Relaxed structures: In3GaSe3S

Biaxial strain was applied to In3GaSe3S in the (0001) plane. Positive strain is tensile. Indices refer to the conventional cell of the ordered crystal (P3m1). The atoms and the rest of the lattice relaxed, so that the only stress is the imposed one.

In3GaSe3S (P3m1), relaxed in PBE+D3(BJ) (Quantum ESPRESSO):
{"group": "P3m1", "cell": {"a": 3.919, "c": 16.417}, "sites": [["Ga", "1a", 0, 0, 0.8321], ["In", "1a", 0, 0, 0.6724], ["In", "1c", "2/3", "1/3", 0.1691], ["In", "1c", "2/3", "1/3", 0.339], ["S", "1a", 0, 0, 0.4096], ["Se", "1a", 0, 0, 0.0869], ["Se", "1c", "2/3", "1/3", 0.5906], ["Se", "1c", "2/3", "1/3", 0.9003]]}

In3GaSe3S (P3m1), -2% biaxial strain in the (0001) plane, relaxed in PBE+D3(BJ) (Quantum ESPRESSO):
{"group": "P3m1", "cell": {"a": 3.842, "c": 16.611}, "sites": [["Ga", "1a", 0, 0, 0.8315], ["In", "1a", 0, 0, 0.6739], ["In", "1c", "2/3", "1/3", 0.1698], ["In", "1c", "2/3", "1/3", 0.3375], ["S", "1a", 0, 0, 0.41], ["Se", "1a", 0, 0, 0.086], ["Se", "1c", "2/3", "1/3", 0.5903], ["Se", "1c", "2/3", "1/3", 0.901]]}

In3GaSe3S (P3m1), -1% biaxial strain in the (0001) plane, relaxed in PBE+D3(BJ) (Quantum ESPRESSO):
{"group": "P3m1", "cell": {"a": 3.881, "c": 16.505}, "sites": [["Ga", "1a", 0, 0, 0.832], ["In", "1a", 0, 0, 0.6732], ["In", "1c", "2/3", "1/3", 0.1693], ["In", "1c", "2/3", "1/3", 0.3382], ["S", "1a", 0, 0, 0.4098], ["Se", "1a", 0, 0, 0.0863], ["Se", "1c", "2/3", "1/3", 0.5905], ["Se", "1c", "2/3", "1/3", 0.9008]]}

In3GaSe3S (P3m1), +1% biaxial strain in the (0001) plane, relaxed in PBE+D3(BJ) (Quantum ESPRESSO):
{"group": "P3m1", "cell": {"a": 3.959, "c": 16.318}, "sites": [["Ga", "1a", 0, 0, 0.8327], ["In", "1a", 0, 0, 0.6718], ["In", "1c", "2/3", "1/3", 0.1684], ["In", "1c", "2/3", "1/3", 0.3396], ["S", "1a", 0, 0, 0.4091], ["Se", "1a", 0, 0, 0.0872], ["Se", "1c", "2/3", "1/3", 0.591], ["Se", "1c", "2/3", "1/3", 0.9002]]}

In3GaSe3S (P3m1), +2% biaxial strain in the (0001) plane, relaxed in PBE+D3(BJ) (Quantum ESPRESSO):
{"group": "P3m1", "cell": {"a": 3.999, "c": 16.203}, "sites": [["Ga", "1a", 0, 0, 0.833], ["In", "1a", 0, 0, 0.6709], ["In", "1c", "2/3", "1/3", 0.1681], ["In", "1c", "2/3", "1/3", 0.3406], ["S", "1a", 0, 0, 0.4091], ["Se", "1a", 0, 0, 0.0876], ["Se", "1c", "2/3", "1/3", 0.591], ["Se", "1c", "2/3", "1/3", 0.8998]]}

In3GaSe3S (P3m1), +2% biaxial strain in the (0001) plane, other dimensions held, relaxed in PBE+D3(BJ) (Quantum ESPRESSO):
{"group": "P3m1", "cell": {"a": 3.999, "c": 16.419}, "sites": [["Ga", "1a", 0, 0, 0.832], ["In", "1a", 0, 0, 0.6716], ["In", "1c", "2/3", "1/3", 0.169], ["In", "1c", "2/3", "1/3", 0.3397], ["S", "1a", 0, 0, 0.4076], ["Se", "1a", 0, 0, 0.0893], ["Se", "1c", "2/3", "1/3", 0.5924], ["Se", "1c", "2/3", "1/3", 0.8983]]}
